Relaxed structures: Co2CuAl3

In Co2CuAl3, one Cu atom in 4 was replaced by Mn, Ni or Cd. All runs used one cell of 24 atoms, in which the atoms and the lattice relaxed.

Co2CuAl3 (P4/mmm), relaxed in HSE06:
{"group": "P4/mmm", "cell": {"a": 2.808, "c": 8.95}, "sites": [["Al", "1d", 0.5, 0.5, 0.5], ["Al", "2h", 0.5, 0.5, 0.1833], ["Co", "2g", 0, 0, 0.3401], ["Cu", "1a", 0, 0, 0]]}

Co2CuAl3 (P4/mmm), relaxed in HSE12s:
{"group": "P4/mmm", "cell": {"a": 2.8, "c": 8.958}, "sites": [["Al", "1d", 0.5, 0.5, 0.5], ["Al", "2h", 0.5, 0.5, 0.1851], ["Co", "2g", 0, 0, 0.3405], ["Cu", "1a", 0, 0, 0]]}

Mn substituting for Cu in Co2CuAl3 (P4/mmm), 1 in 4, relaxed in r2SCAN:
{"group": "I4/mmm", "cell": {"a": 5.639, "c": 17.67}, "sites": [["Al", "8f", 0.25, 0.25, 0.25], ["Al", "16m", 0.2466, 0.2466, 0.0887], ["Co", "4e", 0, 0, 0.1689], ["Co", "4e", 0, 0, 0.332], ["Co", "8g", 0, 0.5, 0.1694], ["Cu", "2b", 0, 0, 0.5], ["Cu", "4c", 0, 0.5, 0], ["Mn", "2a", 0, 0, 0]]}

Mn substituting for Cu in Co2CuAl3 (P4/mmm), 1 in 4, relaxed in PBEsol:
{"group": "I4/mmm", "cell": {"a": 5.634, "c": 17.681}, "sites": [["Al", "8f", 0.25, 0.25, 0.25], ["Al", "16m", 0.2465, 0.2465, 0.089], ["Co", "4e", 0, 0, 0.1689], ["Co", "4e", 0, 0, 0.3324], ["Co", "8g", 0, 0.5, 0.1694], ["Cu", "2b", 0, 0, 0.5], ["Cu", "4c", 0, 0.5, 0], ["Mn", "2a", 0, 0, 0]]}

Mn substituting for Cu in Co2CuAl3 (P4/mmm), 1 in 4, relaxed in HSE06:
{"group": "I4/mmm", "cell": {"a": 5.615, "c": 17.729}, "sites": [["Al", "8f", 0.25, 0.25, 0.25], ["Al", "16m", 0.2461, 0.2461, 0.0895], ["Co", "4e", 0, 0, 0.1693], ["Co", "4e", 0, 0, 0.331], ["Co", "8g", 0, 0.5, 0.1699], ["Cu", "2b", 0, 0, 0.5], ["Cu", "4c", 0, 0.5, 0], ["Mn", "2a", 0, 0, 0]]}

Mn substituting for Cu in Co2CuAl3 (P4/mmm), 1 in 4, relaxed in HSE12s:
{"group": "I4/mmm", "cell": {"a": 5.602, "c": 17.703}, "sites": [["Al", "8f", 0.25, 0.25, 0.25], ["Al", "16m", 0.246, 0.246, 0.0902], ["Co", "4e", 0, 0, 0.1697], ["Co", "4e", 0, 0, 0.3307], ["Co", "8g", 0, 0.5, 0.17], ["Cu", "2b", 0, 0, 0.5], ["Cu", "4c", 0, 0.5, 0], ["Mn", "2a", 0, 0, 0]]}

Ni substituting for Cu in Co2CuAl3 (P4/mmm), 1 in 4, relaxed in r2SCAN:
{"group": "I4/mmm", "cell": {"a": 5.631, "c": 17.699}, "sites": [["Al", "8f", 0.25, 0.25, 0.25], ["Al", "16m", 0.2476, 0.2476, 0.0885], ["Co", "4e", 0, 0, 0.1694], ["Co", "4e", 0, 0, 0.3317], ["Co", "8g", 0, 0.5, 0.1691], ["Cu", "2b", 0, 0, 0.5], ["Cu", "4c", 0, 0.5, 0], ["Ni", "2a", 0, 0, 0]]}

Ni substituting for Cu in Co2CuAl3 (P4/mmm), 1 in 4, relaxed in PBEsol:
{"group": "I4/mmm", "cell": {"a": 5.628, "c": 17.711}, "sites": [["Al", "8f", 0.25, 0.25, 0.25], ["Al", "16m", 0.2476, 0.2476, 0.0886], ["Co", "4e", 0, 0, 0.1694], ["Co", "4e", 0, 0, 0.3319], ["Co", "8g", 0, 0.5, 0.169], ["Cu", "2b", 0, 0, 0.5], ["Cu", "4c", 0, 0.5, 0], ["Ni", "2a", 0, 0, 0]]}

Ni substituting for Cu in Co2CuAl3 (P4/mmm), 1 in 4, relaxed in HSE06:
{"group": "I4/mmm", "cell": {"a": 5.599, "c": 17.854}, "sites": [["Al", "8f", 0.25, 0.25, 0.25], ["Al", "16m", 0.2472, 0.2472, 0.0902], ["Co", "4e", 0, 0, 0.1705], ["Co", "4e", 0, 0, 0.3311], ["Co", "8g", 0, 0.5, 0.1701], ["Cu", "2b", 0, 0, 0.5], ["Cu", "4c", 0, 0.5, 0], ["Ni", "2a", 0, 0, 0]]}

Ni substituting for Cu in Co2CuAl3 (P4/mmm), 1 in 4, relaxed in HSE12s:
{"group": "I4/mmm", "cell": {"a": 5.583, "c": 17.839}, "sites": [["Al", "8f", 0.25, 0.25, 0.25], ["Al", "16m", 0.2468, 0.2468, 0.0909], ["Co", "4e", 0, 0, 0.1709], ["Co", "4e", 0, 0, 0.3311], ["Co", "8g", 0, 0.5, 0.1702], ["Cu", "2b", 0, 0, 0.5], ["Cu", "4c", 0, 0.5, 0], ["Ni", "2a", 0, 0, 0]]}

Cd substituting for Cu in Co2CuAl3 (P4/mmm), 1 in 4, relaxed in r2SCAN:
{"group": "I4/mmm", "cell": {"a": 5.677, "c": 18.184}, "sites": [["Al", "8f", 0.25, 0.25, 0.25], ["Al", "16m", 0.2427, 0.2427, 0.4048], ["Cd", "2a", 0, 0, 0], ["Co", "4e", 0, 0, 0.1692], ["Co", "4e", 0, 0, 0.327], ["Co", "8g", 0, 0.5, 0.1709], ["Cu", "2b", 0, 0, 0.5], ["Cu", "4c", 0, 0.5, 0]]}

Cd substituting for Cu in Co2CuAl3 (P4/mmm), 1 in 4, relaxed in PBEsol:
{"group": "I4/mmm", "cell": {"a": 5.676, "c": 18.153}, "sites": [["Al", "8f", 0.25, 0.25, 0.25], ["Al", "16m", 0.2427, 0.2427, 0.4048], ["Cd", "2a", 0, 0, 0], ["Co", "4e", 0, 0, 0.169], ["Co", "4e", 0, 0, 0.327], ["Co", "8g", 0, 0.5, 0.1708], ["Cu", "2b", 0, 0, 0.5], ["Cu", "4c", 0, 0.5, 0]]}

Cd substituting for Cu in Co2CuAl3 (P4/mmm), 1 in 4, relaxed in HSE06:
{"group": "I4/mmm", "cell": {"a": 5.636, "c": 18.441}, "sites": [["Al", "8f", 0.25, 0.25, 0.25], ["Al", "16m", 0.2436, 0.2436, 0.4028], ["Cd", "2a", 0, 0, 0], ["Co", "4e", 0, 0, 0.1703], ["Co", "4e", 0, 0, 0.3265], ["Co", "8g", 0, 0.5, 0.1719], ["Cu", "2b", 0, 0, 0.5], ["Cu", "4c", 0, 0.5, 0]]}

Cd substituting for Cu in Co2CuAl3 (P4/mmm), 1 in 4, relaxed in HSE12s (doubtful: it relaxed to a cell whose proportions differ from the given one's by over 8%):
{"group": "I4/mmm", "cell": {"a": 5.544, "c": 19.279}, "sites": [["Al", "8f", 0.25, 0.25, 0.25], ["Al", "16m", 0.2456, 0.2456, 0.3981], ["Cd", "2a", 0, 0, 0], ["Co", "4e", 0, 0, 0.1721], ["Co", "4e", 0, 0, 0.3257], ["Co", "8g", 0, 0.5, 0.1735], ["Cu", "2b", 0, 0, 0.5], ["Cu", "4c", 0, 0.5, 0]]}
